Relaxed structures: WReO6

In WReO6 at 3 GPa, every Re atom was replaced by Cr, Se or Te. Each began in the structure of WReO6, and the atoms and the lattice relaxed at 3 GPa within its symmetry.

WCrO6 (P4/mmm), at 3 GPa, relaxed in PBEsol (Quantum ESPRESSO) (doubtful):
{"group": "P4/mmm", "cell": {"a": 5.197, "c": 3.713}, "sites": [["Cr", "1b", 0, 0, 0.5], ["O", "1a", 0, 0, 0], ["O", "1c", 0.5, 0.5, 0], ["O", "4k", 0.2427, 0.2427, 0.5], ["W", "1d", 0.5, 0.5, 0.5]]}

WSeO6 (P4/mmm), at 3 GPa, relaxed in PBEsol (Quantum ESPRESSO):
{"group": "P4/mmm", "cell": {"a": 5.146, "c": 3.709}, "sites": [["O", "1a", 0, 0, 0], ["O", "1c", 0.5, 0.5, 0], ["O", "4k", 0.241, 0.241, 0.5], ["Se", "1b", 0, 0, 0.5], ["W", "1d", 0.5, 0.5, 0.5]]}

WTeO6 (P4/mmm), at 3 GPa, relaxed in PBEsol (Quantum ESPRESSO) (doubtful):
{"group": "P4/mmm", "cell": {"a": 5.402, "c": 3.826}, "sites": [["O", "1a", 0, 0, 0], ["O", "1c", 0.5, 0.5, 0], ["O", "4k", 0.2536, 0.2536, 0.5], ["Te", "1b", 0, 0, 0.5], ["W", "1d", 0.5, 0.5, 0.5]]}
